Relaxed structures: Ta4NbCN4

One point defect at a time was put into Ta4NbCN4: Ta-on-Nb antisite; Ta vacancy (site 2 of 4). The perfect cell has 40 atoms. Its lattice was held, and the atoms relaxed.

A neutral Ta-on-Nb antisite in Ta4NbCN4 (P3m1), 40-atom cell, relaxed in r2SCAN:
{"group": "P3m1", "cell": {"a": 5.919, "c": 14.387}, "sites": [["C", "1a", 0, 0, 0.1994], ["C", "3d", 0.5007, 0.0014, 0.1997], ["N", "1a", 0, 0, 0.4034], ["N", "1a", 0, 0, 0.6003], ["N", "1a", 0, 0, 0.7996], ["N", "1a", 0, 0, 0.9976], ["N", "3d", 0, 0.5, 0.6004], ["N", "3d", 0.0001, 0.5, 0.7996], ["N", "3d", 0.0002, 0.5001, 0.9975], ["N", "3d", 0.5011, 0.0021, 0.403], ["Nb", "3d", 0.1663, 0.3326, 0.2988], ["Ta", "1c", "2/3", "1/3", 0.1011], ["Ta", "1c", "2/3", "1/3", 0.2985], ["Ta", "1c", "2/3", "1/3", 0.5], ["Ta", "1c", "2/3", "1/3", 0.7], ["Ta", "1c", "2/3", "1/3", 0.8999], ["Ta", "3d", 0.1666, 0.3333, 0.4997], ["Ta", "3d", 0.1667, 0.3333, 0.9], ["Ta", "3d", 0.1667, 0.3333, 0.6999], ["Ta", "3d", 0.1668, 0.3335, 0.1014]]}

A neutral Ta-on-Nb antisite in Ta4NbCN4 (P3m1), 40-atom cell, relaxed in PBEsol:
{"group": "P3m1", "cell": {"a": 5.889, "c": 14.316}, "sites": [["C", "1a", 0, 0, 0.1997], ["C", "3d", 0.5005, 0.001, 0.1998], ["N", "1a", 0, 0, 0.403], ["N", "1a", 0, 0, 0.6002], ["N", "1a", 0, 0, 0.7996], ["N", "1a", 0, 0, 0.9977], ["N", "3d", 0.0001, 0.5, 0.6003], ["N", "3d", 0.0001, 0.5, 0.7996], ["N", "3d", 0.0002, 0.5001, 0.9977], ["N", "3d", 0.5009, 0.0018, 0.4028], ["Nb", "3d", 0.1664, 0.3328, 0.2992], ["Ta", "1c", "2/3", "1/3", 0.1009], ["Ta", "1c", "2/3", "1/3", 0.2989], ["Ta", "1c", "2/3", "1/3", 0.5], ["Ta", "1c", "2/3", "1/3", 0.6999], ["Ta", "1c", "2/3", "1/3", 0.8999], ["Ta", "3d", 0.1667, 0.3333, 0.4997], ["Ta", "3d", 0.1667, 0.3333, 0.6999], ["Ta", "3d", 0.1667, 0.3333, 0.9], ["Ta", "3d", 0.1667, 0.3335, 0.1012]]}

A neutral Ta vacancy (site 2 of 4) in Ta4NbCN4 (P3m1), 40-atom cell, relaxed in r2SCAN:
{"group": "P3m1", "cell": {"a": 5.919, "c": 14.387}, "sites": [["C", "1a", 0, 0, 0.1994], ["C", "3d", 0.5007, 0.0014, 0.1993], ["N", "1a", 0, 0, 0.404], ["N", "1a", 0, 0, 0.605], ["N", "1a", 0, 0, 0.7949], ["N", "1a", 0, 0, 0.9969], ["N", "3d", 0.0189, 0.5094, 0.8001], ["N", "3d", 0.0191, 0.5095, 0.5999], ["N", "3d", 0.5011, 0.0023, 0.9947], ["N", "3d", 0.5013, 0.0026, 0.4065], ["Nb", "1c", "2/3", "1/3", 0.3009], ["Nb", "3d", 0.1664, 0.3329, 0.2994], ["Ta", "1c", "2/3", "1/3", 0.0992], ["Ta", "1c", "2/3", "1/3", 0.511], ["Ta", "1c", "2/3", "1/3", 0.8888], ["Ta", "3d", 0.1665, 0.3329, 0.1007], ["Ta", "3d", 0.1681, 0.3363, 0.5009], ["Ta", "3d", 0.1682, 0.3363, 0.8987], ["Ta", "3d", 0.1751, 0.3502, 0.6998]]}

A neutral Ta vacancy (site 2 of 4) in Ta4NbCN4 (P3m1), 40-atom cell, relaxed in PBEsol:
{"group": "P3m1", "cell": {"a": 5.889, "c": 14.316}, "sites": [["C", "1a", 0, 0, 0.1998], ["C", "3d", 0.5007, 0.0014, 0.1997], ["N", "1a", 0, 0, 0.4032], ["N", "1a", 0, 0, 0.6038], ["N", "1a", 0, 0, 0.796], ["N", "1a", 0, 0, 0.9974], ["N", "3d", 0.0187, 0.5094, 0.8005], ["N", "3d", 0.0189, 0.5094, 0.5993], ["N", "3d", 0.5013, 0.0026, 0.9951], ["N", "3d", 0.5014, 0.0029, 0.4057], ["Nb", "1c", "2/3", "1/3", 0.3013], ["Nb", "3d", 0.1665, 0.3329, 0.2998], ["Ta", "1c", "2/3", "1/3", 0.099], ["Ta", "1c", "2/3", "1/3", 0.5108], ["Ta", "1c", "2/3", "1/3", 0.889], ["Ta", "3d", 0.1665, 0.3329, 0.1004], ["Ta", "3d", 0.168, 0.3361, 0.5009], ["Ta", "3d", 0.1681, 0.3361, 0.8987], ["Ta", "3d", 0.1738, 0.3476, 0.6998]]}
